Relaxed structures: AuGaSe2

In AuGaSe2, every Ga atom was replaced by Al or In. Each began in the structure of AuGaSe2, and the atoms and the lattice relaxed within its symmetry.

AuAlSe2 (P3m1), held on the lattice of AuGaSe2, relaxed in PBE (Quantum ESPRESSO):
{"group": "P3m1", "cell": {"a": 4.258, "c": 6.804}, "sites": [["Al", "1a", 0, 0, 0.028], ["Au", "1b", "1/3", "2/3", 0.4466], ["Se", "1a", 0, 0, 0.3813], ["Se", "1b", "1/3", "2/3", 0.8958]]}
